Relaxed structures: SiC

Biaxial strain was applied to SiC in the (10-10) plane. Positive strain is tensile. The atoms and the rest of the lattice relaxed, so that the only stress is the imposed one.

SiC (P3m1), -0.75% biaxial strain in the (10-10) plane, relaxed in PBE (VASP):
{"group": "Cm", "cell": {"a": 5.374, "b": 3.072, "c": 35.161, "beta": 90.0}, "sites": [["C", "2a", 0.0003, 0, 0.0892], ["C", "2a", 0.0003, 0, 0.5179], ["C", "2a", 0.0003, 0, 0.8036], ["C", "2a", 0.0004, 0, 0.3749], ["C", "2a", 0.1638, 0.5, 0.2319], ["C", "2a", 0.1639, 0.5, 0.6606], ["C", "2a", 0.1685, 0.5, 0.0179], ["C", "2a", 0.1685, 0.5, 0.8749], ["C", "2a", 0.1686, 0.5, 0.4463], ["C", "2a", 0.3321, 0, 0.1606], ["C", "2a", 0.3321, 0, 0.5893], ["C", "2a", 0.3321, 0, 0.7322], ["C", "2a", 0.3322, 0, 0.3036], ["C", "2a", 0.3368, 0, 0.9463], ["Si", "2a", 0.001, 0, 0.8572], ["Si", "2a", 0.0011, 0, 0.4286], ["Si", "2a", 0.1646, 0.5, 0.7144], ["Si", "2a", 0.1646, 0.5, 0.2857], ["Si", "2a", 0.1678, 0.5, 0.0715], ["Si", "2a", 0.1679, 0.5, 0.5], ["Si", "2a", 0.1692, 0.5, 0.9286], ["Si", "2a", 0.3314, 0, 0.2143], ["Si", "2a", 0.3314, 0, 0.6429], ["Si", "2a", 0.3328, 0, 0.7859], ["Si", "2a", 0.3328, 0, 0.3572], ["Si", "2a", 0.336, 0, 0], ["Si", "2a", 0.4996, 0.5, 0.1429], ["Si", "2a", 0.4997, 0.5, 0.5715]]}

SiC (P3m1), +0.75% biaxial strain in the (10-10) plane, relaxed in PBE (VASP):
{"group": "Cm", "cell": {"a": 5.348, "b": 3.118, "c": 35.692, "beta": 90.0}, "sites": [["C", "2a", 0.0002, 0, 0.0893], ["C", "2a", 0.0003, 0, 0.8036], ["C", "2a", 0.0003, 0, 0.518], ["C", "2a", 0.0004, 0, 0.375], ["C", "2a", 0.1655, 0.5, 0.1607], ["C", "2a", 0.1655, 0.5, 0.5893], ["C", "2a", 0.1655, 0.5, 0.7323], ["C", "2a", 0.1656, 0.5, 0.3037], ["C", "2a", 0.1699, 0.5, 0.9463], ["C", "2a", 0.3307, 0, 0.6606], ["C", "2a", 0.3307, 0, 0.232], ["C", "2a", 0.335, 0, 0.018], ["C", "2a", 0.3351, 0, 0.875], ["C", "2a", 0.3352, 0, 0.4463], ["Si", "2a", 0.0009, 0, 0.8571], ["Si", "2a", 0.001, 0, 0.4285], ["Si", "2a", 0.1649, 0.5, 0.2142], ["Si", "2a", 0.1649, 0.5, 0.6428], ["Si", "2a", 0.1662, 0.5, 0.7858], ["Si", "2a", 0.1662, 0.5, 0.3572], ["Si", "2a", 0.1692, 0.5, 0], ["Si", "2a", 0.3314, 0, 0.7143], ["Si", "2a", 0.3314, 0, 0.2857], ["Si", "2a", 0.3344, 0, 0.0715], ["Si", "2a", 0.3345, 0, 0.5], ["Si", "2a", 0.3357, 0, 0.9285], ["Si", "2a", 0.4996, 0.5, 0.1428], ["Si", "2a", 0.4997, 0.5, 0.5715]]}

SiC (P3m1), +1.5% biaxial strain in the (10-10) plane, other dimensions held, relaxed in PBE (VASP):
{"group": "Cm", "cell": {"a": 5.361, "b": 3.141, "c": 35.958, "beta": 90.0}, "sites": [["C", "2a", 0.0003, 0, 0.9107], ["C", "2a", 0.0005, 0, 0.1964], ["C", "2a", 0.0005, 0, 0.482], ["C", "2a", 0.0006, 0, 0.625], ["C", "2a", 0.165, 0.5, 0.8393], ["C", "2a", 0.165, 0.5, 0.4107], ["C", "2a", 0.165, 0.5, 0.2677], ["C", "2a", 0.1651, 0.5, 0.6963], ["C", "2a", 0.1713, 0.5, 0.0537], ["C", "2a", 0.3295, 0, 0.3394], ["C", "2a", 0.3295, 0, 0.768], ["C", "2a", 0.3358, 0, 0.982], ["C", "2a", 0.3358, 0, 0.125], ["C", "2a", 0.3361, 0, 0.5537], ["Si", "2a", 0.0013, 0, 0.1429], ["Si", "2a", 0.0015, 0, 0.5715], ["Si", "2a", 0.1641, 0.5, 0.7858], ["Si", "2a", 0.1641, 0.5, 0.3572], ["Si", "2a", 0.1659, 0.5, 0.2142], ["Si", "2a", 0.1661, 0.5, 0.6429], ["Si", "2a", 0.1703, 0.5, 0], ["Si", "2a", 0.3305, 0, 0.2857], ["Si", "2a", 0.3306, 0, 0.7143], ["Si", "2a", 0.3348, 0, 0.9285], ["Si", "2a", 0.335, 0, 0.5], ["Si", "2a", 0.3367, 0, 0.0715], ["Si", "2a", 0.4995, 0.5, 0.8572], ["Si", "2a", 0.4996, 0.5, 0.4285]]}
